Crystal record: KInS2 (Pna21)

This crystal was derived from AgInS2 (Pna21) by replacing Ag by K.

Method
The geometry is from r2SCAN (VASP, 450 eV cutoff) under symmetry constraints. Single-point runs followed with the hybrid HSE06 (VASP). Values from PBEsol (VASP) and the machine-learned potential PET-OMat-S follow a separate relaxation.

Computing times, on virtual CPUs of a shared AMD EPYC server
Method | k-points | One run
r2SCAN (VASP) | 4×3×4 | 2.8 min on 16 CPUs
PBEsol (VASP) | 4×3×4 | 4.9 min on 2 CPUs
HSE06 (VASP) | 2×2×2 | 4.8 min on 16 CPUs
PET-OMat-S | n/a | under 1 s on 1 CPU
One run is the wall time to compute the 16-atom cell from scratch, at fixed geometry with those k-points, plus any analysis of its bands, orbitals and charges, which differs between methods.

The cell's proportions changed by 41% as it relaxed. The formation energy's elemental references include the S8 molecule. Optical values are for the mean permittivity over polarisations, from direct transitions, broadened by 0.1 eV or more, and lack excitons, local fields and phonons. They have a k-mesh of their own (6×4×6), which can leave them a few per cent off. For HSE06 they come from the transitions of r2SCAN, all moved by the difference between the direct gaps, which can jump by a few tenths of an eV where that gap changes its k-point or its bands. The onset of absorption is not the band gap. In tests on known crystals, it was typically 23% too low in PBEsol and 8% too low in r2SCAN, but 9% too high with the hybrid HSE06. In tests on transparent crystals, the index at 589 nm was typically 11% too high in PBEsol and 6% too high in r2SCAN, and 3 or 4% off with the hybrid HSE06.

Structure
Orthorhombic, Pna21 (No. 33), with a = 6.538 Å, b = 10.696 Å, c = 6.539 Å
S 4a (0.014, 0.5881, 0.378), 4a (0.076, 0.1636, 0.432)
K 4a (0.002, 0.8754, 0.450)
In 4a (0.054, 0.6251, 0.003)

K has 6 S at 3.11 to 3.45 Å; In has 4 S at 2.46 to 2.50 Å.

Stability
At 0 K, PET-OMat-S finds no imaginary vibration in a supercell of 64 atoms.

Properties
Property | r2SCAN | HSE06 | PBEsol | PET-OMat-S
Band gap (eV) | 2.58 | 3.14 | 2.07 | n/a
Formation energy (eV/atom) | −1.132 | n/a | −0.923 | −0.931
Volume per atom (Å³) | 28.58 | n/a | 27.90 | 29.84
Onset of strong absorption (10 per μm), in eV | 3.40 | 3.85 | 2.96 | n/a
Reflectance at 589 nm (%) | 15.4 | 13.7 | 20.1 | n/a
Refractive index at 589 nm | 2.29 | 2.17 | 2.63 | n/a

In r2SCAN the gap is direct; the valence edge is mainly S p; the conduction edge is mainly In s, S p and S s. The hybrid RS-DDH in the program VASP has no result, as it needs a permittivity, and no sound one was reached.